Crystal record: InCr4NiSe8 (F-43m)

The starting structure is a calculated one, made by putting other elements into a structure from the Materials Project or the Crystallography Open Database and relaxing it with the learned potential PET-OMat.

The geometry is from r2SCAN (our DFT code, 500 eV cutoff) under symmetry constraints. Values from the machine-learned potential MACE-MPA-0 follow a separate relaxation.

Computing times, on virtual CPUs of a shared AMD EPYC server
Method | k-points | One run
r2SCAN (our DFT code) | 5×5×5 | 2.6 min on 1 CPU
r2SCAN (VASP) | 5×5×5 | not given
r2SCAN (our DFT code, second run) | 5×5×5 | 1.8 min on 1 CPU
HSE06 (VASP) | 3×3×3 | not given
MACE-MPA-0 | n/a | under 1 s on 1 CPU
PBEsol+DMFT (w2dynamics) | 6×6×6 | not given
One run is the wall time to compute the 14-atom cell from scratch, at fixed geometry with those k-points, plus any analysis of its bands, orbitals and charges, which differs between methods. DMFT's k-points and times are for primitive cells, which can have fewer atoms, and one run covers its bands and all the iterations of its loop.

r2SCAN tends to overstate a metal's moments. Bulk InCr4NiSe8 was computed with parallel spins. At its relaxed geometry under PBEsol, one antiparallel start ends about 30 meV per magnetic atom higher, and no other order was tried. A review of the runs doubts the band gap from r2SCAN (our DFT code) and r2SCAN (our DFT code, second run), as the run may have ended in a false, metastable or unconverged electronic or spin state.

The crystal is cubic (F-43m). Its primitive cell in fractional coordinates:
a, b, c = 7.497, 7.497, 7.497 Å; α, β, γ = 60°, 60°, 60°
Cr 0.3708 0.8877 0.3708
Cr 0.3708 0.3708 0.8877
Cr 0.3708 0.3708 0.3708
Cr 0.8877 0.3708 0.3708
Ni 0 0 0
Se 0.6107 0.1679 0.6107
Se 0.6107 0.6107 0.1679
Se 0.6107 0.6107 0.6107
Se 0.1679 0.6107 0.6107
Se 0.1317 0.6049 0.1317
Se 0.1317 0.1317 0.6049
Se 0.1317 0.1317 0.1317
Se 0.6049 0.1317 0.1317
In 0.75 0.75 0.75

Property | r2SCAN | MACE-MPA-0
Formation energy (eV/atom) | −0.731 | −0.490
Spin moment per atom (μB) | 0.93 | n/a
Volume per atom (Å³) | 21.28 | 21.26
Bulk modulus (GPa) | n/a | 65

It has no band gap in r2SCAN, and the states at the Fermi level are mainly Ni d. The hybrid HSE06 in our DFT code has no result, as its electronic state failed the program's own checks. Dynamical mean-field theory (PBEsol+DMFT in w2dynamics; U = 4.5 eV and J = 0.7 eV on Cr d; U = 8.5 eV and J = 0.93 eV on Ni d; a static U of 3 eV on Se p) describes the paramagnet at 600 K. Such results depend on U and J, and a gap is typically 0.6 eV off. The paramagnet is an insulator, whose states are 37% Cr and Ni d just below the gap and 63% just above. It has a gap of about 0.4 eV and unscreened d moments of up to 3.2 μB.

At 0 K, MACE-MPA-0 finds no imaginary vibration at the zone centre.